Pt3Ni4Ge3Si (P3m1)

The starting structure is that of Ni7Ge4 (P-6m2), with 3/7 of the Ni replaced by Pt and 1/4 of the Ge replaced by Si in one ordered arrangement.

Method
Structure relaxed by r2SCAN in the program VASP. Relaxed separately: PBEsol (VASP) and the machine-learned potential MACE-MPA-0.

Computing times, on virtual CPUs of a shared Intel Xeon server
Method | k-points | One run
r2SCAN (VASP) | 9×9×3 | not given
r2SCAN (GPAW) | 9×9×3 | 4.4 min on 8 CPUs
PBEsol (VASP) | 9×9×3 | not given
r2SCAN+rVV10 (VASP) | 9×9×3 | not given
MACE-MPA-0 | n/a | under 1 s on 1 CPU
One run is the wall time to compute the 11-atom cell from scratch, at fixed geometry with those k-points, plus any analysis of its bands, orbitals and charges, which differs between methods.

The properties listed below are for a state with no moment on Ni. The density of states is a broadened average over interpolated bands, and can be 20% or more from the value at the Fermi level itself. The k-mesh alone can make changes of about 3% in the density of states, so its trend here is hardly resolved.

Structure
The crystal is trigonal (P3m1). Its primitive cell in JSON:
{"lattice_angstrom": [[-1.9472, 3.3727, 0.0], [-1.9472, -3.3727, 0.0], [0.0, 0.0, 11.9219]], "species": ["Si", "Ni", "Ni", "Ni", "Ni", "Ge", "Ge", "Ge", "Pt", "Pt", "Pt"], "fractional": [[0.0, 0.0, 0.7411], [0.3333, 0.6667, 0.3909], [0.3333, 0.6667, 0.1086], [0.3333, 0.6667, 0.668], [0.6667, 0.3333, 0.7726], [0.0, 0.0, 0.1806], [0.6667, 0.3333, 0.9854], [0.6667, 0.3333, 0.4635], [0.3333, 0.6667, 0.8915], [0.0, 0.0, 0.5403], [0.6667, 0.3333, 0.2576]]}

Properties
Method | Formation energy (eV/atom) | Volume per atom (Å³) | Density of states within 0.4 eV of E_F (states/eV per atom)
r2SCAN | −0.313 | 14.24 | 0.41
PBEsol | −0.353 | 13.93 | 0.44
MACE-MPA-0 | −0.320 | 14.51 | n/a

It has no band gap in r2SCAN, and the states at the Fermi level are mainly Ni d and Pt d.

Stability
At 0 K, MACE-MPA-0 finds almost no stiffness against one strain.